Relaxed structures: PbCdTe2

Biaxial strain was applied to PbCdTe2 in the (001) plane. Positive strain is tensile. Indices refer to the conventional cell of the ordered crystal (C2/m). On the cubic axes of the simpler crystal in which Cd and Pb aren't told apart, (001) is of the type {311}. The atoms and the rest of the lattice relaxed, so that the only stress is the imposed one.

PbCdTe2 (C2/m), -0.5% biaxial strain in the (001) plane, relaxed in PBE (GPAW):
{"group": "C2/m", "cell": {"a": 14.734, "b": 4.463, "c": 7.775, "beta": 99.6}, "sites": [["Cd", "4i", 0.1204, 0.5, 0.3753], ["Pb", "4i", 0.131, 0, 0.8763], ["Te", "2b", 0, 0.5, 0], ["Te", "2c", 0, 0, 0.5], ["Te", "4i", 0.2428, 0, 0.2731]]}

PbCdTe2 (C2/m), -1% biaxial strain in the (001) plane, relaxed in PBE (GPAW):
{"group": "C2/m", "cell": {"a": 14.66, "b": 4.441, "c": 7.813, "beta": 99.74}, "sites": [["Cd", "4i", 0.1204, 0.5, 0.3754], ["Pb", "4i", 0.131, 0, 0.8762], ["Te", "2b", 0, 0.5, 0], ["Te", "2c", 0, 0, 0.5], ["Te", "4i", 0.2424, 0, 0.2729]]}

PbCdTe2 (C2/m), -1.5% biaxial strain in the (001) plane, relaxed in PBE (GPAW):
{"group": "C2/m", "cell": {"a": 14.586, "b": 4.418, "c": 7.852, "beta": 99.88}, "sites": [["Cd", "4i", 0.1204, 0.5, 0.3755], ["Pb", "4i", 0.1311, 0, 0.8762], ["Te", "2b", 0, 0.5, 0], ["Te", "2c", 0, 0, 0.5], ["Te", "4i", 0.2421, 0, 0.2728]]}

PbCdTe2 (C2/m), -1.5% biaxial strain in the (001) plane, other dimensions held, relaxed in PBE (GPAW):
{"group": "C2/m", "cell": {"a": 14.586, "b": 4.418, "c": 7.733, "beta": 99.34}, "sites": [["Cd", "4i", 0.1198, 0.5, 0.3747], ["Pb", "4i", 0.1315, 0, 0.8765], ["Te", "2b", 0, 0.5, 0], ["Te", "2c", 0, 0, 0.5], ["Te", "4i", 0.2423, 0, 0.2734]]}
